Sr3Ti2RuO9 (Cmmm)

The starting structure is that of SrTiO3 (Pm-3m), with 1/3 of the Ti replaced by Ru in one ordered arrangement.

The geometry is from PBEsol (our DFT code, 420 eV cutoff) under symmetry constraints. Values from the hybrid HSE06 (our DFT code) and the machine-learned potential MACE-MPA-0 follow a separate relaxation.

Computing times, on virtual CPUs of a shared AMD EPYC server
Method | k-points | One run
PBEsol (our DFT code) | 6×6×8 | 1.8 min on 1 CPU
MGGAC (VASP) | 6×6×8 | not given
r2SCAN (our DFT code) | 6×6×8 | 64 s on 2 CPUs
HSE06 (our DFT code) | 6×6×8 | 76 s on 16 CPUs
MACE-MPA-0 | n/a | under 1 s on 1 CPU
PBEsol+DMFT (w2dynamics) | 10×6×6 | not given
One run is the wall time to compute the 15-atom cell from scratch, at fixed geometry with those k-points, plus any analysis of its bands, orbitals and charges, which differs between methods. DMFT's k-points and times are for primitive cells, which can have fewer atoms, and one run covers its bands and all the iterations of its loop.

HSE06 tends to make a metal's bands too wide and its moments too large, so a GGA is often nearer to measurement. The density of states is a broadened average over interpolated bands, and can be 20% or more from the value at the Fermi level itself. The spins were started parallel, and another order may lie lower.

Formation energy (eV/atom): PBEsol gives −2.813, MACE-MPA-0 gives −2.838
Spin moment per atom (μB): PBEsol gives 0.03, HSE06 gives 0.13
Volume per atom (Å³): PBEsol gives 11.77, MACE-MPA-0 gives 12.38
Bulk modulus (GPa): PBEsol gives 190, MACE-MPA-0 gives 169
Density of states within 0.4 eV of E_F (states/eV per atom): PBEsol gives 0.24, HSE06 gives 0.06

It has no band gap in PBEsol, and the states at the Fermi level are mainly Ru d and O p. It has none in HSE06 either. Dynamical mean-field theory (PBEsol+DMFT in w2dynamics; U = 4.8 eV and J = 0.62 eV on Ru d; a static U of 8 eV on O p) describes the paramagnet at 600 K. Such results depend on U and J, and some true Mott insulators stay metals. The paramagnet is a metal whose quasiparticles are damped, so its mass enhancement is rough. It has a mass enhancement of 2.5 and unscreened d moments of up to 1.1 μB.

At 0 K, PBEsol finds no imaginary vibration at the zone centre, though MACE-MPA-0 finds a vibration that is very soft or unstable.

The crystal is orthorhombic (Cmmm). Its primitive cell in extended XYZ format, in Å:
15
Lattice="2.7609 -8.2905 0 2.7609 8.2905 0 0 0 3.8567" pbc="T T T"
O 2.761 -5.508 0
O 4.155 1.391 1.928
O 1.366 1.391 1.928
O 2.761 5.508 0
O 1.38 4.145 1.928
O 1.38 -4.145 1.928
O 2.761 0 0
O 1.366 -1.391 1.928
O 4.155 -1.391 1.928
Ti 2.761 -5.537 1.928
Ti 2.761 5.537 1.928
Sr 0 0 0
Sr 2.761 2.81 0
Sr 2.761 -2.81 0
Ru 2.761 0 1.928